Crystal record: LaScInN3 (I4mm)

This crystal was derived from YScInN3 (I4mm; itself made from ScN by substitution) by replacing Y by La.

Method
The geometry is from PBEsol (VASP, 520 eV cutoff) under symmetry constraints. Single-point runs followed with r2SCAN (VASP). Values from the machine-learned potential PET-MAD-S 1.6 follow a separate relaxation.

Computing times, on virtual CPUs of a shared Intel Xeon server
Method | k-points | One run
PBEsol (VASP) | 8×8×8 | 85 s on 1 CPU
r2SCAN (VASP) | 8×8×8 | 3 min on 1 CPU
PET-MAD-S 1.6 | n/a | under 1 s on 1 CPU
One run is the wall time to compute the 6-atom cell from scratch, at fixed geometry with those k-points, plus any analysis of its bands, orbitals and charges, which differs between methods.

A machine-learned potential finds that this structure, once disturbed, distorts and gains at least 13 meV per atom.

Properties
Band gap (eV): PBEsol gives 0.23, r2SCAN gives 0.46
Formation energy (eV/atom): PBEsol gives −1.016, PET-MAD-S 1.6 gives −1.134
Volume per atom (Å³): PBEsol gives 14.18, PET-MAD-S 1.6 gives 14.47
Bulk modulus (GPa): PBEsol gives 138, PET-MAD-S 1.6 gives 135
Harmonic-mean electron mass (m_e): r2SCAN gives 0.205
Harmonic-mean hole mass (m_e): r2SCAN gives 0.48
Shear modulus (GPa): PBEsol gives 66, PET-MAD-S 1.6 gives 69
Debye temperature from elasticity (K): PBEsol gives 433, PET-MAD-S 1.6 gives 442
Highest TO phonon at Γ (cm⁻¹): PBEsol gives 566, PET-MAD-S 1.6 gives 569

Stability
At 0 K, PBEsol finds no imaginary vibration at the zone centre.

Structure
Tetragonal, I4mm (No. 107), with a = 3.335 Å, c = 15.298 Å
N 2a (0, 0, 0.1630), 2a (0, 0, 0.8027), 2a (0, 0, 0.5071)
Sc 2a (0, 0, 0.6676)
La 2a (0, 0, 0.3379)
In 2a (0, 0, 0.0217)

La has 6 N at 2.42 to 2.67 Å; Sc has 6 N at 2.07 to 2.46 Å; In has 5 N at 2.16 to 2.37 Å.